Relaxed structures: TeSeF

Sheets with different numbers of layers were taken from layered TeSeF, stacked as in the bulk. Each sheet stands free in vacuum, and its atoms and in-plane lattice relaxed.

TeSeF (P-1), relaxed in SCAN+rVV10 (VASP):
{"group": "P-1", "cell": {"a": 3.683, "b": 6.01, "c": 6.74, "alpha": 111.9, "beta": 90.48, "gamma": 107.7}, "sites": [["F", "2i", 0.4776, 0.9172, 0.2586], ["Se", "2i", 0.2574, 0.5218, 0.7701], ["Te", "2i", 0.0787, 0.1647, 0.255]]}

TeSeF (P-1), relaxed in HSE06+D3(BJ) (our DFT code):
{"group": "P-1", "cell": {"a": 3.669, "b": 6.011, "c": 6.586, "alpha": 111.69, "beta": 91.27, "gamma": 107.09}, "sites": [["F", "2i", 0.486, 0.088, 0.7428], ["Se", "2i", 0.261, 0.5373, 0.7792], ["Te", "2i", 0.0696, 0.1553, 0.2487]]}

A sheet of TeSeF (P-1), 1 layer, relaxed in rVV10 (our DFT code):
6
Lattice="7.2555 -0.0065 0 -0.9475 3.5943 0 0 0 16.5365" pbc="T T F"
F 0.572 2.081 6.559
Se 4.581 1.207 6.873
Te 1.551 0.408 7.865
Te 4.757 3.179 8.671
Se 1.727 2.381 9.664
F 5.736 1.507 9.977

A sheet of TeSeF (P-1), 1 layer, relaxed in r2SCAN+D3(BJ) (our DFT code):
6
Lattice="7.167 -0.0679 0 -0.9664 3.6193 0 0 0 16.5365" pbc="T T F"
F 0.643 1.759 6.568
Se 4.463 1.323 6.897
Te 1.529 0.442 7.876
Te 4.672 3.11 8.661
Se 1.737 2.228 9.639
F 5.557 1.792 9.968

A sheet of TeSeF (P-1), 1 layer, relaxed in HSE06+D3(BJ) (our DFT code):
6
Lattice="7.0112 -0.0526 0 -0.9385 3.5677 0 0 0 16.5365" pbc="T T F"
F 0.7 1.787 6.44
Se 4.428 1.298 6.972
Te 1.496 0.458 7.782
Te 4.577 3.057 8.754
Se 1.645 2.218 9.565
F 5.373 1.728 10.097

A sheet of TeSeF (P-1), 2 layers, relaxed in rVV10 (our DFT code):
12
Lattice="7.2785 -0.0055 0 -0.95 3.6086 0 0 0 21.7023" pbc="T T F"
F 0.56 2.048 6.493
Se 4.607 1.247 6.849
Te 1.55 0.452 7.794
Te 4.784 3.221 8.633
Se 1.744 2.4 9.582
F 5.819 1.571 9.949
F 3.441 0.86 11.753
Se 0.237 0.036 12.12
Te 3.526 2.819 13.069
Te 0.432 1.984 13.908
Se 4.653 1.183 14.854
F 1.422 0.388 15.209

A sheet of TeSeF (P-1), 3 layers, relaxed in rVV10 (our DFT code):
18
Lattice="7.2825 -0.0075 0 -0.9515 3.6152 0 0 0 26.8681" pbc="T T F"
F 0.582 2.05 6.459
Se 4.633 1.258 6.834
Te 1.565 0.47 7.762
Te 4.808 3.238 8.618
Se 1.757 2.412 9.55
F 5.853 1.578 9.937
F 3.42 0.856 11.682
Se 0.251 0.061 12.089
Te 3.526 2.85 13.004
Te 0.439 2.029 13.865
Se 4.665 1.204 14.779
F 1.495 0.408 15.187
F 5.394 3.294 16.931
Se 2.207 2.468 17.318
Te 6.438 1.635 18.251
Te 3.351 0.795 19.106
Se 0.283 0.007 20.034
F 3.382 2.83 20.409

A sheet of TeSeF (P-1), 3 layers, relaxed in r2SCAN+D3(BJ) (our DFT code):
18
Lattice="7.1748 -0.0494 0 -0.9582 3.5947 0 0 0 26.8681" pbc="T T F"
F 0.492 2.06 6.468
Se 4.515 1.344 6.887
Te 1.391 0.705 7.777
Te 4.624 3.441 8.644
Se 1.583 2.531 9.533
F 5.719 1.492 9.954
F 3.301 0.949 11.719
Se 0.268 0.061 12.147
Te 3.459 2.706 12.991
Te 0.419 2.116 13.877
Se 4.568 1.167 14.721
F 1.535 0.278 15.149
F 5.333 3.28 16.914
Se 2.295 2.291 17.335
Te 6.428 1.332 18.224
Te 3.445 0.522 19.091
Se -0.637 3.478 19.981
F 3.385 2.761 20.4
